Relaxed structures: PbSnS2

Biaxial strain was applied to PbSnS2 in the (001) plane. Positive strain is tensile. Indices refer to the conventional cell of the ordered crystal (Amm2). The atoms and the rest of the lattice relaxed, so that the only stress is the imposed one.

PbSnS2 (Amm2), relaxed in rVV10 (Quantum ESPRESSO):
{"group": "Amm2", "cell": {"a": 4.223, "b": 4.156, "c": 11.754}, "sites": [["Pb", "2b", 0.5, 0, 0.6216], ["S", "2a", 0, 0, 0.1498], ["S", "2b", 0.5, 0, 0.8589], ["Sn", "2a", 0, 0, 0.3697]]}

PbSnS2 (Amm2), -1% biaxial strain in the (001) plane, relaxed in rVV10 (Quantum ESPRESSO):
{"group": "Amm2", "cell": {"a": 4.181, "b": 4.115, "c": 11.818}, "sites": [["Pb", "2b", 0.5, 0, 0.6203], ["S", "2a", 0, 0, 0.1515], ["S", "2b", 0.5, 0, 0.8577], ["Sn", "2a", 0, 0, 0.3705]]}

PbSnS2 (Amm2), +1% biaxial strain in the (001) plane, relaxed in rVV10 (Quantum ESPRESSO):
{"group": "Amm2", "cell": {"a": 4.266, "b": 4.198, "c": 11.701}, "sites": [["Pb", "2b", 0.5, 0, 0.6226], ["S", "2a", 0, 0, 0.1485], ["S", "2b", 0.5, 0, 0.8598], ["Sn", "2a", 0, 0, 0.369]]}

PbSnS2 (Amm2), +2% biaxial strain in the (001) plane, relaxed in r2SCAN+rVV10 (our DFT code):
{"group": "Amm2", "cell": {"a": 4.229, "b": 4.183, "c": 11.543}, "sites": [["Pb", "2b", 0.5, 0, 0.6224], ["S", "2a", 0, 0, 0.1508], ["S", "2b", 0.5, 0, 0.858], ["Sn", "2a", 0, 0, 0.3688]]}

PbSnS2 (Amm2), +2% biaxial strain in the (001) plane, relaxed in rVV10 (Quantum ESPRESSO):
{"group": "Amm2", "cell": {"a": 4.308, "b": 4.239, "c": 11.65}, "sites": [["Pb", "2b", 0.5, 0, 0.6236], ["S", "2a", 0, 0, 0.1473], ["S", "2b", 0.5, 0, 0.8607], ["Sn", "2a", 0, 0, 0.3684]]}

PbSnS2 (Amm2), +2% biaxial strain in the (001) plane, other dimensions held, relaxed in r2SCAN+rVV10 (our DFT code):
{"group": "Amm2", "cell": {"a": 4.229, "b": 4.183, "c": 11.642}, "sites": [["Pb", "2b", 0.5, 0, 0.6233], ["S", "2a", 0, 0, 0.1517], ["S", "2b", 0.5, 0, 0.8569], ["Sn", "2a", 0, 0, 0.3682]]}

PbSnS2 (Amm2), +2% biaxial strain in the (001) plane, other dimensions held, relaxed in rVV10 (Quantum ESPRESSO):
{"group": "Amm2", "cell": {"a": 4.308, "b": 4.239, "c": 11.755}, "sites": [["Pb", "2b", 0.5, 0, 0.6245], ["S", "2a", 0, 0, 0.1481], ["S", "2b", 0.5, 0, 0.8596], ["Sn", "2a", 0, 0, 0.3679]]}
